Relaxed structures: Zr2V3Ir

The amount of Pt in Zr2V3Ir was varied, by putting it in place of one Ir atom in cells of 48 and 24 atoms. In each cell the atoms and the lattice relaxed.

Zr2V3Ir (R-3m), relaxed in LDA (Quantum ESPRESSO):
{"group": "R-3m", "cell": {"a": 5.071, "c": 12.675}, "sites": [["Ir", "3a", 0, 0, 0], ["V", "9d", 0, 0.5, 0.5], ["Zr", "6c", 0, 0, 0.3744]]}

Pt substituting for Ir in Zr2V3Ir (R-3m), 12.5% Pt, relaxed in r2SCAN (our DFT code):
{"group": "R-3m", "cell": {"a": 10.354, "c": 25.622}, "sites": [["Ir", "3b", 0, 0, 0.5], ["Ir", "9d", 0, 0.5, 0.5], ["Ir", "9e", 0, 0.5, 0], ["Pt", "3a", 0, 0, 0], ["V", "18h", 0.0833, 0.1666, 0.4166], ["V", "18h", 0.0835, 0.1669, 0.9155], ["V", "36i", 0.0001, 0.2503, 0.7498], ["Zr", "6c", 0, 0, 0.1877], ["Zr", "6c", 0, 0, 0.3128], ["Zr", "18h", 0.0001, 0.5001, 0.1872], ["Zr", "18h", 0.0001, 0.5001, 0.6873]]}

Pt substituting for Ir in Zr2V3Ir (R-3m), 12.5% Pt, relaxed in PBEsol (our DFT code):
{"group": "R-3m", "cell": {"a": 10.236, "c": 25.557}, "sites": [["Ir", "3b", 0, 0, 0.5], ["Ir", "9d", 0, 0.5, 0.5], ["Ir", "9e", 0, 0.5, 0], ["Pt", "3a", 0, 0, 0], ["V", "18h", 0.0833, 0.1666, 0.4166], ["V", "18h", 0.0834, 0.1669, 0.9156], ["V", "36i", 0.0001, 0.2503, 0.7499], ["Zr", "6c", 0, 0, 0.1876], ["Zr", "6c", 0, 0, 0.3129], ["Zr", "18h", 0, 0.5, 0.3128], ["Zr", "18h", 0.0002, 0.5001, 0.1871]]}

Pt substituting for Ir in Zr2V3Ir (R-3m), 12.5% Pt, relaxed in r2SCAN+SOC (our DFT code):
{"group": "R-3m", "cell": {"a": 10.348, "c": 25.64}, "sites": [["Ir", "3b", 0, 0, 0.5], ["Ir", "9d", 0, 0.5, 0.5], ["Ir", "9e", 0, 0.5, 0], ["Pt", "3a", 0, 0, 0], ["V", "18h", 0.0833, 0.1666, 0.4166], ["V", "18h", 0.0836, 0.1671, 0.9156], ["V", "36i", 0, 0.2502, 0.7498], ["Zr", "6c", 0, 0, 0.1877], ["Zr", "6c", 0, 0, 0.3128], ["Zr", "18h", 0.0001, 0.5, 0.6874], ["Zr", "18h", 0.0001, 0.5, 0.1873]]}

Pt substituting for Ir in Zr2V3Ir (R-3m), 12.5% Pt, relaxed in HSE06 (our DFT code):
{"group": "R-3m", "cell": {"a": 10.332, "c": 25.438}, "sites": [["Ir", "3b", 0, 0, 0.5], ["Ir", "9d", 0, 0.5, 0.5], ["Ir", "9e", 0, 0.5, 0], ["Pt", "3a", 0, 0, 0], ["V", "18h", 0.0833, 0.1665, 0.4167], ["V", "18h", 0.0837, 0.1675, 0.9154], ["V", "36i", 0.0001, 0.2502, 0.2502], ["Zr", "6c", 0, 0, 0.1878], ["Zr", "6c", 0, 0, 0.3127], ["Zr", "18h", 0.0001, 0.5, 0.6875], ["Zr", "18h", 0.0001, 0.5, 0.1874]]}

Pt substituting for Ir in Zr2V3Ir (R-3m), 25% Pt, relaxed in r2SCAN (our DFT code):
{"group": "R-3m", "cell": {"a": 10.345, "c": 12.854}, "sites": [["Ir", "9e", 0, 0.5, 0], ["Pt", "3a", 0, 0, 0], ["V", "18g", 0, 0.2506, 0.5], ["V", "18h", 0.0834, 0.1668, 0.169], ["Zr", "6c", 0, 0, 0.3752], ["Zr", "18h", 0.0002, 0.5001, 0.6256]]}

Pt substituting for Ir in Zr2V3Ir (R-3m), 25% Pt, relaxed in PBEsol (our DFT code):
{"group": "R-3m", "cell": {"a": 10.221, "c": 12.825}, "sites": [["Ir", "9e", 0, 0.5, 0], ["Pt", "3a", 0, 0, 0], ["V", "18g", 0, 0.2505, 0.5], ["V", "18h", 0.0833, 0.1667, 0.1687], ["Zr", "6c", 0, 0, 0.375], ["Zr", "18h", 0.0001, 0.5, 0.6258]]}

Pt substituting for Ir in Zr2V3Ir (R-3m), 25% Pt, relaxed in LDA (Quantum ESPRESSO):
{"group": "R-3m", "cell": {"a": 10.104, "c": 12.787}, "sites": [["Ir", "9e", 0, 0.5, 0], ["Pt", "3a", 0, 0, 0], ["V", "18g", 0, 0.2506, 0.5], ["V", "18h", 0.0832, 0.1665, 0.1686], ["Zr", "6c", 0, 0, 0.3751], ["Zr", "18h", 0.0001, 0.5, 0.6258]]}

Pt substituting for Ir in Zr2V3Ir (R-3m), 25% Pt, relaxed in r2SCAN+SOC (our DFT code):
{"group": "R-3m", "cell": {"a": 10.336, "c": 12.861}, "sites": [["Ir", "9e", 0, 0.5, 0], ["Pt", "3a", 0, 0, 0], ["V", "18g", 0, 0.2504, 0.5], ["V", "18h", 0.0835, 0.1669, 0.1688], ["Zr", "6c", 0, 0, 0.3752], ["Zr", "18h", 0.0001, 0.5001, 0.6254]]}

Pt substituting for Ir in Zr2V3Ir (R-3m), 25% Pt, relaxed in HSE06 (our DFT code):
{"group": "R-3m", "cell": {"a": 10.328, "c": 12.752}, "sites": [["Ir", "9e", 0, 0.5, 0], ["Pt", "3a", 0, 0, 0], ["V", "18g", 0, 0.2504, 0.5], ["V", "18h", 0.0836, 0.1672, 0.1692], ["Zr", "6c", 0, 0, 0.3753], ["Zr", "18h", 0.0002, 0.5001, 0.6252]]}
